Relaxed structures: Li18Si3Ge5

In Li18Si3Ge5, every Ge atom was replaced by Ga, Sn or Pb. Each began in the structure of Li18Si3Ge5, and the atoms and the lattice relaxed within its symmetry.

Li18Sn5Si3 (P3m1), held on the lattice of Li18Si3Ge5, relaxed in PBE (GPAW):
{"group": "P3m1", "cell": {"a": 4.446, "c": 23.614}, "sites": [["Li", "1a", 0, 0, 0.1723], ["Li", "1a", 0, 0, 0.315], ["Li", "1a", 0, 0, 0.6619], ["Li", "1a", 0, 0, 0.8376], ["Li", "1b", "1/3", "2/3", 0.0938], ["Li", "1b", "1/3", "2/3", 0.4069], ["Li", "1b", "1/3", "2/3", 0.5172], ["Li", "1b", "1/3", "2/3", 0.6265], ["Li", "1b", "1/3", "2/3", 0.75], ["Li", "1b", "1/3", "2/3", 0.8735], ["Li", "1b", "1/3", "2/3", 0.9827], ["Li", "1c", "2/3", "1/3", 0.0163], ["Li", "1c", "2/3", "1/3", 0.1322], ["Li", "1c", "2/3", "1/3", 0.2558], ["Li", "1c", "2/3", "1/3", 0.367], ["Li", "1c", "2/3", "1/3", 0.4834], ["Li", "1c", "2/3", "1/3", 0.5852], ["Li", "1c", "2/3", "1/3", 0.9145], ["Si", "1a", 0, 0, 0.5534], ["Si", "1a", 0, 0, 0.9461], ["Si", "1b", "1/3", "2/3", 0.3074], ["Sn", "1a", 0, 0, 0.0577], ["Sn", "1a", 0, 0, 0.4413], ["Sn", "1b", "1/3", "2/3", 0.2022], ["Sn", "1c", "2/3", "1/3", 0.6932], ["Sn", "1c", "2/3", "1/3", 0.8067]]}
